Relaxed structures: HgSe

Films of HgSe with (110) faces were cut to different thicknesses. Each has the bulk's composition, and bare surfaces. The in-plane lattice was held at the bulk's, and all atoms relaxed.

The (110) surface of HgSe (F-43m), 4.3 Å film, relaxed in LDA (SIESTA):
4
Lattice="6.0991 0 0 0 4.3127 0 0 0 15.1729" pbc="T T F"
Se 1.753 0 6.265
Hg 2.822 2.156 7.267
Hg 5.871 0 7.906
Se 4.802 2.156 8.908

The (110) surface of HgSe (F-43m), 8.7 Å film, relaxed in LDA (SIESTA):
8
Lattice="6.0991 0 0 0 4.3127 0 0 0 19.5186" pbc="T T F"
Se 1.658 0 6.319
Hg 2.733 2.156 7.309
Hg 0.022 0 8.324
Se 4.736 2.156 8.946
Se 1.686 0 10.573
Hg 3.072 2.156 11.195
Hg 5.782 0 12.21
Se 4.708 2.156 13.2

The (110) surface of HgSe (F-43m), 13.0 Å film, relaxed in r2SCAN (VASP):
12
Lattice="6.1928 0 0 0 4.379 0 0 0 23.8644" pbc="T T F"
Se 1.673 0 6.255
Hg 2.817 2.19 7.161
Hg 6.146 0 8.21
Se 4.779 2.19 8.873
Se 1.659 0 10.638
Hg 3.052 2.19 11.251
Hg 6.149 0 12.613
Se 4.756 2.19 13.226
Se 1.682 0 14.991
Hg 3.05 2.19 15.654
Hg 5.913 0 16.704
Se 4.77 2.19 17.61

The (110) surface of HgSe (F-43m), 13.0 Å film, relaxed in PBEsol (VASP):
12
Lattice="6.1458 0 0 0 4.3457 0 0 0 23.8644" pbc="T T F"
Se 1.611 0 6.298
Hg 2.777 2.173 7.143
Hg 0.036 0 8.374
Se 4.725 2.173 8.854
Se 1.6 0 10.699
Hg 3.078 2.173 11.094
Hg 0.005 0 12.771
Se 4.673 2.173 13.165
Se 1.653 0 15.01
Hg 3.109 2.173 15.49
Hg 5.85 0 16.722
Se 4.684 2.173 17.566

The (110) surface of HgSe (F-43m), 13.0 Å film, relaxed in LDA (SIESTA):
12
Lattice="6.0991 0 0 0 4.3127 0 0 0 23.8644" pbc="T T F"
Se 1.627 0 6.376
Hg 2.709 2.156 7.357
Hg 0.004 0 8.392
Se 4.712 2.156 8.992
Se 1.624 0 10.651
Hg 3.047 2.156 11.192
Hg 6.096 0 12.673
Se 4.673 2.156 13.214
Se 1.663 0 14.872
Hg 3.053 2.156 15.473
Hg 5.758 0 16.507
Se 4.677 2.156 17.489

The (110) surface of HgSe (F-43m), 17.4 Å film, relaxed in r2SCAN (VASP):
16
Lattice="6.1928 0 0 0 4.379 0 0 0 28.2101" pbc="T T F"
Se 1.653 0 6.254
Hg 2.803 2.19 7.147
Hg 6.151 0 8.234
Se 4.763 2.19 8.861
Se 1.627 0 10.652
Hg 3.046 2.19 11.2
Hg 6.186 0 12.698
Se 4.736 2.19 13.194
Se 1.64 0 15.016
Hg 3.089 2.19 15.512
Hg 6.142 0 17.01
Se 4.723 2.19 17.558
Se 1.667 0 19.35
Hg 3.055 2.19 19.976
Hg 5.899 0 21.063
Se 4.749 2.19 21.956

The (110) surface of HgSe (F-43m), 17.4 Å film, relaxed in PBEsol (VASP):
16
Lattice="6.1458 0 0 0 4.3457 0 0 0 28.2101" pbc="T T F"
Se 1.586 0 6.301
Hg 2.761 2.173 7.124
Hg 0.047 0 8.41
Se 4.713 2.173 8.833
Se 1.568 0 10.734
Hg 3.065 2.173 11.037
Hg 0.034 0 12.871
Se 4.663 2.173 13.118
Se 1.59 0 15.092
Hg 3.107 2.173 15.339
Hg 6.138 0 17.173
Se 4.641 2.173 17.476
Se 1.64 0 19.377
Hg 3.12 2.173 19.801
Hg 5.834 0 21.086
Se 4.659 2.173 21.909

The (110) surface of HgSe (F-43m), 17.4 Å film, relaxed in LDA (SIESTA):
16
Lattice="6.0991 0 0 0 4.3127 0 0 0 28.2101" pbc="T T F"
Se 1.615 0 6.438
Hg 2.695 2.156 7.419
Hg 6.09 0 8.454
Se 4.7 2.156 9.052
Se 1.613 0 10.711
Hg 3.033 2.156 11.254
Hg 6.082 0 12.731
Se 4.667 2.156 13.268
Se 1.618 0 14.942
Hg 3.033 2.156 15.48
Hg 6.083 0 16.956
Se 4.662 2.156 17.499
Se 1.651 0 19.158
Hg 3.04 2.156 19.756
Hg 5.745 0 20.791
Se 4.664 2.156 21.772
